Crystal record: CuCdC2O6 (R-3)

CuCdC2O6 was derived from MgCdC2O6 (R-3) by replacing Mg by Cu.

How was it computed?
VASP relaxed the cell in PBE, with PBE PAW potentials (C, O, Cu, Cd), a 520 eV cutoff, Gaussian smearing of 0.1 eV. A copy was also relaxed with the machine-learned potential MACE-MPA-0.

Computing times, on virtual CPUs of a shared server
Method | k-points | One run
PBE (VASP) | 8×8×8 | 2.9 min on 6 CPUs
MACE-MPA-0 | n/a | under 1 s on 1 CPU
One run is the wall time to compute the 10-atom cell from scratch, at fixed geometry with those k-points, plus any analysis of its bands, orbitals and charges, which differs between methods.

A machine-learned potential finds that this structure, once disturbed, distorts and gains at least 15 meV per atom. The density of states is a broadened average over interpolated bands, and can be 20% or more from the value at the Fermi level itself. PBE often misses the gap of magnetic compounds like this one. The formation energy's elemental references include diamond-cubic C. The spins were started parallel, and another order may lie lower.

Where are the atoms?
The crystal is trigonal, R-3 (No. 148, hexagonal axes), with a = 4.850 Å, c = 15.941 Å. Its sites are C 6c (0, 0, 0.2443); O 18f (0.0205, 0.2773, 0.2450); Cu 3b (0, 0, 1/2); Cd 3a (0, 0, 0).

What does the calculation predict?
Method | Formation energy (eV/atom) | Spin moment per atom (μB) | Volume per atom (Å³) | Density of states at E_F (states/eV per atom)
PBE | −1.178 | 0.10 | 10.82 | 0.49
MACE-MPA-0 | −1.330 | n/a | 10.82 | n/a

It has no band gap in PBE, and the states at the Fermi level are mainly Cu d and O p.

What is known of its stability?
At 0 K, MACE-MPA-0 finds it unstable against strain.